Relaxed structures: Mn2CoAu

Films of Mn2CoAu with (110) faces were cut to different thicknesses. Each has the bulk's composition, and bare surfaces. Indices refer to the conventional cell of the ordered crystal (P4/mmm). The in-plane lattice was held at the bulk's, and all atoms relaxed.

The (110) surface of Mn2CoAu (P4/mmm), 4.2 Å film, spin-polarized, not the ground state, relaxed in PBEsol (Quantum ESPRESSO):
8
Lattice="6.2 0 0 0 4.1746 0 0 0 15.0961" pbc="T T F"
Au 0 0 6.495
Mn 1.738 2.087 6.511
Mn 4.462 2.087 6.511
Co 3.1 0 6.641
Co 3.1 2.087 8.455
Mn 1.738 0 8.585
Mn 4.462 0 8.585
Au 0 2.087 8.601

The (110) surface of Mn2CoAu (P4/mmm), 6.3 Å film, spin-polarized, not the ground state, relaxed in PBEsol (Quantum ESPRESSO):
12
Lattice="6.2 0 0 0 4.1746 0 0 0 17.1922" pbc="T T F"
Au 0 0 6.502
Mn 1.729 2.087 6.507
Mn 4.471 2.087 6.507
Co 3.1 0 6.666
Mn 1.736 0 8.596
Mn 4.464 0 8.596
Au 0 2.087 8.596
Co 3.1 2.087 8.596
Co 3.1 0 10.526
Au 0 0 10.69
Mn 1.729 2.087 10.685
Mn 4.471 2.087 10.685

The (110) surface of Mn2CoAu (P4/mmm), 8.4 Å film, spin-polarized, not the ground state, relaxed in PBEsol (Quantum ESPRESSO):
16
Lattice="6.2 0 0 0 4.1746 0 0 0 19.2883" pbc="T T F"
Au 0 0 6.513
Mn 1.724 2.087 6.507
Mn 4.476 2.087 6.507
Co 3.1 0 6.695
Mn 1.734 0 8.6
Mn 4.467 0 8.6
Au 0 2.087 8.605
Co 3.1 2.087 8.606
Au 0 0 10.683
Co 3.1 0 10.682
Mn 1.734 2.087 10.688
Mn 4.467 2.087 10.688
Co 3.1 2.087 12.593
Mn 1.724 0 12.781
Mn 4.476 0 12.781
Au 0 2.087 12.776
